Trigonal In3Al3N4As2 from first principles

In3Al3N4As2 was built from In3Al3N4P2 (P3m1; itself made from InN by substitution) by replacing P by As.

Method
VASP relaxed the cell in PBE+D3(BJ), with PBE PAW potentials (N, Al, As, In_d), a 520 eV cutoff, Gaussian smearing of 0.1 eV.

Computing times, on virtual CPUs of a shared server
Method | k-points | One run
PBE+D3(BJ) (VASP) | 11×11×2 | 3.9 min on 6 CPUs
r2SCAN+D3(BJ) (VASP) | 11×11×2 | 26 min on 6 CPUs
One run is the wall time to compute the 12-atom cell from scratch, at fixed geometry with those k-points, plus any analysis of its bands, orbitals and charges, which differs between methods.

A machine-learned potential finds that this structure, once disturbed, distorts and gains at least 72 meV per atom. The density of states is a broadened average over interpolated bands, and can be 20% or more from the value at the Fermi level itself.

Structure
The crystal is trigonal (P3m1). Its primitive cell in extended XYZ format, in Å:
12
Lattice="3.1656 0 0 -1.5828 2.7415 0 0 0 21.5761" pbc="T T T"
N 0 0 4.137
N 0 1.828 6.562
N 1.583 0.914 9.727
N 0 0 12.204
Al 0 1.828 4.691
Al 0 0 10.298
Al 0 1.828 12.812
As 0 1.828 15.329
As 1.583 0.914 20.891
In 0 0 1.878
In 1.583 0.914 7.531
In 1.583 0.914 18.002

Properties
Method | Formation energy (eV/atom) | Volume per atom (Å³) | Density of states within 0.4 eV of E_F (states/eV per atom)
PBE+D3(BJ) | −0.489 | 15.60 | 0.25

It has no band gap in PBE+D3(BJ).